HfW3S6Te2 (P3m1)

HfW3S6Te2 was derived from ZrMo3S6Te2 (P3m1; itself made from Mo2S3Te by substitution) by replacing Zr by Hf, then replacing Mo by W.

How was it computed?
Structure relaxed by r2SCAN+D3(BJ) in a DFT program. Relaxed separately: the hybrid HSE06+D3(BJ) and rVV10.

Computing times, on virtual CPUs of a shared AMD EPYC server
Method | k-points | One run
r2SCAN+D3(BJ) | 10×10×1 | 55 s on 1 CPU
rVV10 | 10×10×1 | 34 s on 1 CPU
r2SCAN+D3(BJ) (second run) | 10×10×1 | 30 s on 1 CPU
HSE06+D3(BJ) | 10×10×1 | 80 s on 4 CPUs
One run is the wall time to compute the 12-atom cell from scratch, at fixed geometry with those k-points, plus any analysis of its bands, orbitals and charges, which differs between methods.

The formation energy's elemental references include the S8 molecule. HSE06+D3(BJ): In tests on layered crystals, this functional made a layer's own lattice about 1% too small, and put the layers about 3% too close. HSE06+D3(BJ) tends to make a metal's bands too wide and its moments too large, so a GGA is often nearer to measurement. The density of states is a broadened average over interpolated bands, and can be 20% or more from the value at the Fermi level itself.

What does the calculation predict?
Formation energy (eV/atom): r2SCAN+D3(BJ) gives −0.855, HSE06+D3(BJ) gives −0.869, rVV10 gives −0.743
Volume per atom (Å³): r2SCAN+D3(BJ) gives 20.54, HSE06+D3(BJ) gives 19.12, rVV10 gives 21.26
Bulk modulus (GPa): rVV10 gives 52
Density of states within 0.4 eV of E_F (states/eV per atom): r2SCAN+D3(BJ) gives 0.16, HSE06+D3(BJ) gives 0.11, rVV10 gives 0.19

It has no band gap in r2SCAN+D3(BJ), and the states at the Fermi level are mainly Hf d, S p and W d. It has none in HSE06+D3(BJ) either.

What is known of its stability?
At 0 K, r2SCAN+D3(BJ) finds no imaginary vibration at the zone centre.

Where are the atoms?
The crystal is trigonal (P3m1). Its primitive cell in fractional coordinates:
a, b, c = 3.341, 3.341, 25.496 Å; α, β, γ = 90°, 90°, 120°
S 0.6667 0.3333 0.435
S 0.6667 0.3333 0.3093
S 0.3333 0.6667 0.1905
S 0.6667 0.3333 0.9296
S 0.6667 0.3333 0.8115
S 0.3333 0.6667 0.6933
Hf 0.3333 0.6667 0.3717
W 0.6667 0.3333 0.1329
W 0.3333 0.6667 0.8706
W 0.6667 0.3333 0.636
Te 0.3333 0.6667 0.0584
Te 0.3333 0.6667 0.5612